Trigonal Mo2Ru3Co2 from first principles

The starting structure is that of Ru (P6_3/mmc), with 2/7 of the Ru replaced by Co and 2/7 of the Ru replaced by Mo in one ordered arrangement.

Our DFT code relaxed the cell in PBEsol, with our DFT code's soft PAW datasets, plane waves to 420 eV, Gaussian smearing of 0.1 eV. That geometry also served for r2SCAN (Quantum ESPRESSO). A copy was also relaxed with the machine-learned potential MACE-MPA-0.

Computing times, on virtual CPUs of a shared AMD EPYC server
Method | k-points | One run
PBEsol (our DFT code) | 15×15×1 | 2 min on 2 CPUs
r2SCAN (Quantum ESPRESSO) | 15×15×1 | not given
HSE06 (our DFT code) | 14×14×1 | 8.1 min on 16 CPUs
MACE-MPA-0 | n/a | under 1 s on 1 CPU
One run is the wall time to compute the 14-atom cell from scratch, at fixed geometry with those k-points, plus any analysis of its bands, orbitals and charges, which differs between methods.

The density of states is a broadened average over interpolated bands, and can be 20% or more from the value at the Fermi level itself. Bulk Mo2Ru3Co2 was computed with parallel spins. At its relaxed geometry under PBEsol, the lower of two antiparallel starts ends within 15 meV per magnetic atom, so the true order is left open.

Property | PBEsol | MACE-MPA-0 | r2SCAN
Formation energy (eV/atom) | 0.145 | 0.149 | n/a
Density of states within 0.4 eV of E_F (states/eV per atom) | 1.06 | n/a | 0.94

The hybrid HSE06 in our DFT code disagrees on the density of states within 0.4 eV of E_F, giving 0.58 states/eV per atom. MS-PBEl in the program VASP has no result, as it failed a test of convergence. TM in the program VASP has no result, as it failed a test of convergence.

At 0 K, MACE-MPA-0 finds it unstable against strain. In PBEsol it is unstable against its elements.

The crystal is trigonal (P3m1). Its primitive cell in POSCAR format:
Mo2Ru3Co2
1.0
2.6862 0 0
-1.3431 2.3263 0
0 0 29.4898
Co Mo Ru
4 4 6
Direct
0.3333 0.6667 0.0291
0.6667 0.3333 0.2416
0.3333 0.6667 0.7596
0.6667 0.3333 0.9662
0.3333 0.6667 0.1716
0.6667 0.3333 0.3837
0.3333 0.6667 0.4677
0.6667 0.3333 0.6893
0.6667 0.3333 0.0981
0.3333 0.6667 0.3108
0.6667 0.3333 0.5414
0.3333 0.6667 0.6152
0.6667 0.3333 0.8275
0.3333 0.6667 0.8982